Computed properties of Cu3GeS4 (Pmn21)

This crystal was derived from Ag3GeS4 (Pmn21) by replacing Ag by Cu.

How was it computed?
Structure relaxed by r2SCAN in the program VASP. Relaxed separately: PBEsol (VASP) and the machine-learned potential MACE-MPA-0.

Computing times, on virtual CPUs of a shared AMD EPYC server
Method | k-points | One run
r2SCAN (VASP) | 4×5×5 | not given
r2SCAN (GPAW) | 4×5×5 | 19 min on 8 CPUs
PBEsol (VASP) | 4×5×5 | not given
MACE-MPA-0 | n/a | under 1 s on 1 CPU
One run is the wall time to compute the 16-atom cell from scratch, at fixed geometry with those k-points, plus any analysis of its bands, orbitals and charges, which differs between methods.

The formation energy's elemental references include the S8 molecule. The density of states is a broadened average over interpolated bands, and can be 20% or more from the value at the Fermi level itself.

Where are the atoms?
The crystal is orthorhombic, Pmn21 (No. 31), with a = 7.336 Å, b = 6.374 Å, c = 6.145 Å. Its sites are S 2a (0, 0.837, 0.369), 2a (0, 0.170, 0.864), 4b (0.249, 0.334, 0.371); Ge 2a (0, 0.168, 0.497); Cu 2a (0, 0.839, 0.001), 4b (0.250, 0.330, 0.001).

What is known of its stability?
At 0 K, MACE-MPA-0 finds no imaginary vibration in a supercell of 64 atoms.

What does the calculation predict?
Formation energy (eV/atom): r2SCAN gives −0.433, PBEsol gives −0.371, MACE-MPA-0 gives −0.336
Volume per atom (Å³): r2SCAN gives 17.96, PBEsol gives 17.60, MACE-MPA-0 gives 18.50
Bulk modulus (GPa): MACE-MPA-0 gives 68
Density of states within 0.4 eV of E_F (states/eV per atom): r2SCAN gives 0.52, PBEsol gives 0.49

It has no band gap in r2SCAN, and the states at the Fermi level are mainly Cu d and S p.